Crystal record: MgHg2Se2Te (Cm)

This crystal was derived from MgZn2Se2Te (Cm; itself made from ZnSe by substitution) by replacing Zn by Hg.

r2SCAN: meta-GGA DFT (our DFT code), gave the structure
HSE06: hybrid DFT (our DFT code), at the r2SCAN geometry

Computing times, on virtual CPUs of a shared AMD EPYC server
Method | k-points | One run
r2SCAN (our DFT code) | 7×7×5 | 3 min on 1 CPU
LMBJ (VASP) | 7×7×5 | not given
r2SCAN0 (VASP) | 4×4×3 | not given
HSE06 (our DFT code) | 4×4×3 | 58 s on 2 CPUs
One run is the wall time to compute the 6-atom cell from scratch, at fixed geometry with those k-points, plus any analysis of its bands, orbitals and charges, which differs between methods.

Spin-orbit coupling is left out of the properties listed below, though the crystal holds Hg and Te. For the thermal conductivity, force constants were fitted to randomly displaced supercells, with k-meshes of their own, for the phonons' Boltzmann equation with three-phonon, four-phonon and isotope scattering. The crystal is perfect, ordered and at its 0 K volume, and conduction and scattering by electrons are left out. With r2SCAN or PBEsol, half of about 90 measured crystals came within a fifth and nine in ten within a factor of 2, not counting the softest and most anharmonic, for which no value is given. Heat that tunnels between modes is added, by Wigner's formula. Where a gap was too narrow for Born charges, long-range dipole forces are left out, which in tests changed a value by up to about 10%. A random alloy can conduct several times less than an ordered one, and tens of times less if its masses differ widely. A learned potential lacks long-range dipole forces, and is typically 10 to 25% from DFT.

Band gap (eV): r2SCAN gives 0.40, HSE06 gives 0.80
Formation energy (eV/atom): r2SCAN gives −0.591
Volume per atom (Å³): r2SCAN gives 30.37
Mean lattice thermal conductivity at 300 K (W/(m K)): r2SCAN gives 0.81

In r2SCAN the valence edge is mainly Te p and Se p. r2SCAN0 typically makes a semiconductor's gap 0.7 eV too wide. The hybrid r2SCAN0 in the program VASP disagrees on the band gap, giving 1.60 eV. LDA in the program GPAW disagrees on the band gap, giving 0.00 eV.

At 0 K, r2SCAN finds no imaginary vibration at the zone centre.

The crystal is monoclinic (Cm). Its primitive cell in fractional coordinates:
a, b, c = 7.664, 7.664, 6.195 Å; α, β, γ = 114.22°, 114.22°, 33.67°
Mg 0.0105 0.0105 0.9903
Hg 0.6593 0.6593 0.6546
Hg 0.3311 0.3311 0.3511
Se 0.501 0.501 0.7663
Se 0.16 0.16 0.4067
Te 0.8381 0.8381 0.0809